Relaxed structures: SnPtS3Se

Sheets with different numbers of layers were taken from layered SnPtS3Se, stacked as in the bulk. Each sheet stands free in vacuum, and its atoms and in-plane lattice relaxed.

SnPtS3Se (Cm), relaxed in rVV10:
{"group": "Cm", "cell": {"a": 12.964, "b": 3.739, "c": 12.814, "beta": 120.21}, "sites": [["Pt", "2a", 0.0055, 0, 0.0016], ["Pt", "2a", 0.2449, 0.5, 0.2425], ["S", "2a", 0.0294, 0.5, 0.1363], ["S", "2a", 0.2231, 0, 0.1065], ["S", "2a", 0.2304, 0.5, 0.5955], ["S", "2a", 0.292, 0.5, 0.9131], ["S", "2a", 0.4604, 0.5, 0.3369], ["S", "2a", 0.4914, 0, 0.8718], ["Se", "2a", 0.0169, 0, 0.6637], ["Se", "2a", 0.2519, 0, 0.3802], ["Sn", "2a", 0.2563, 0, 0.7554], ["Sn", "2a", 0.4978, 0, 0.4965]]}

A sheet of SnPtS3Se (Cm), 1 layer, relaxed in r2SCAN+D3(BJ):
12
Lattice="3.637 0 0 0 12.504 0 0 0 16.1481" pbc="T T F"
Se 1.819 5.157 6.488
Se 0 8.56 6.717
S 0 1.879 6.804
S 1.819 11.491 6.983
Sn 0 6.264 8.13
Sn 1.819 3.073 8.155
Pt 1.819 9.447 8.171
Pt 0 12.471 8.206
S 0 10.419 9.436
S 1.819 0.876 9.488
S 1.819 7.454 9.486
S 0 4.185 9.62

A sheet of SnPtS3Se (Cm), 1 layer, relaxed in rVV10:
12
Lattice="3.7058 0 0 0 12.7458 0 0 0 16.1481" pbc="T T F"
Se 1.853 5.249 6.447
Se 0 8.735 6.684
S 0 1.903 6.79
S 1.853 11.714 6.966
Sn 0 6.384 8.127
Sn 1.853 3.132 8.159
Pt 1.853 9.631 8.169
Pt 0 12.712 8.213
S 1.853 0.886 9.514
S 1.853 7.611 9.503
S 0 10.618 9.461
S 0 4.273 9.651

A sheet of SnPtS3Se (Cm), 2 layers, relaxed in r2SCAN+D3(BJ):
24
Lattice="3.643 0 0 0 12.5151 0 0 0 21.7366" pbc="T T F"
Se 1.821 5.182 6.393
Se 0 8.585 6.625
S 0 1.892 6.702
S 1.821 11.51 6.882
Sn 1.821 3.087 8.044
Sn 0 6.295 8.033
Pt 1.821 9.473 8.079
Pt 0 12.494 8.103
S 0 10.443 9.339
S 1.821 0.885 9.376
S 1.821 7.481 9.396
S 0 4.211 9.506
Se 0 1.944 12.21
Se 1.821 5.342 12.416
S 1.821 11.186 12.482
S 0 8.28 12.652
Sn 1.821 3.055 13.847
Sn 0 12.368 13.846
Pt 0 6.24 13.853
Pt 1.821 9.262 13.871
S 1.821 7.22 15.112
S 0 4.258 15.188
S 0 10.165 15.156
S 1.821 0.961 15.318

A sheet of SnPtS3Se (Cm), 2 layers, relaxed in rVV10:
24
Lattice="3.7213 0 0 0 12.7882 0 0 0 21.7366" pbc="T T F"
Se 1.861 5.281 6.427
Se 0 8.775 6.665
S 0 1.911 6.761
S 1.861 11.754 6.931
Sn 1.861 3.143 8.116
Sn 0 6.43 8.1
Pt 1.861 9.675 8.147
Pt 0 12.756 8.177
S 0 10.662 9.43
S 1.861 0.88 9.47
S 1.861 7.658 9.486
S 0 4.307 9.608
Se 0 1.981 12.108
Se 1.861 5.478 12.314
S 1.861 11.423 12.397
S 0 8.47 12.564
Sn 1.861 3.132 13.779
Pt 0 6.387 13.778
Pt 1.861 9.469 13.803
Sn 0 12.64 13.785
S 0 4.378 15.132
S 1.861 7.385 15.063
S 0 10.382 15.108
S 1.861 0.995 15.28

A sheet of SnPtS3Se (Cm), 3 layers, relaxed in r2SCAN+D3(BJ):
36
Lattice="3.6456 0 0 0 12.5228 0 0 0 27.325" pbc="T T F"
Se 1.823 5.183 6.324
S 0 1.89 6.635
Se 0 8.589 6.558
S 1.823 11.515 6.814
Sn 1.823 3.087 7.975
Sn 0 6.297 7.962
Pt 1.823 9.477 8.01
Pt 0 12.499 8.035
S 1.823 0.882 9.306
S 1.823 7.484 9.325
S 0 10.447 9.268
S 0 4.212 9.436
Se 0 1.97 12.115
Se 1.823 5.368 12.323
S 1.823 11.209 12.38
S 0 8.3 12.55
Sn 1.823 3.09 13.749
Sn 0 12.392 13.735
Pt 0 6.267 13.76
Pt 1.823 9.285 13.767
S 1.823 7.246 15.013
S 0 10.184 15.045
S 0 4.289 15.097
S 1.823 0.99 15.204
Se 1.823 11.258 17.868
Se 0 2.14 18.075
S 0 7.985 18.143
S 1.823 5.079 18.313
Pt 1.823 3.038 19.511
Pt 0 6.061 19.53
Sn 1.823 9.168 19.507
Sn 0 12.373 19.503
S 1.823 1.054 20.842
S 0 4.017 20.769
S 1.823 6.963 20.815
S 0 10.278 20.976

A sheet of SnPtS3Se (Cm), 3 layers, relaxed in rVV10:
36
Lattice="3.7276 0 0 0 12.8066 0 0 0 27.325" pbc="T T F"
Se 1.864 5.289 6.426
Se 0 8.79 6.665
S 0 1.912 6.761
S 1.864 11.771 6.931
Sn 1.864 3.148 8.112
Sn 0 6.441 8.097
Pt 1.864 9.69 8.145
Pt 0 12.774 8.176
S 0 10.678 9.425
S 1.864 0.881 9.466
S 1.864 7.671 9.48
S 0 4.314 9.603
Se 0 2.004 12.086
Se 1.864 5.502 12.292
S 1.864 11.448 12.366
S 0 8.49 12.525
Sn 0 12.665 13.741
Sn 1.864 3.169 13.752
Pt 0 6.415 13.755
Pt 1.864 9.492 13.767
S 1.864 7.411 15.033
S 0 4.412 15.117
S 0 10.396 15.066
S 1.864 1.024 15.238
Se 1.864 11.502 17.699
Se 0 2.206 17.907
S 0 8.154 17.994
S 1.864 5.202 18.161
Pt 1.864 3.114 19.368
Pt 0 6.2 19.399
Sn 1.864 9.373 19.379
Sn 0 12.659 19.366
S 1.864 1.101 20.717
S 0 4.111 20.653
S 1.864 7.112 20.701
S 0 10.522 20.869
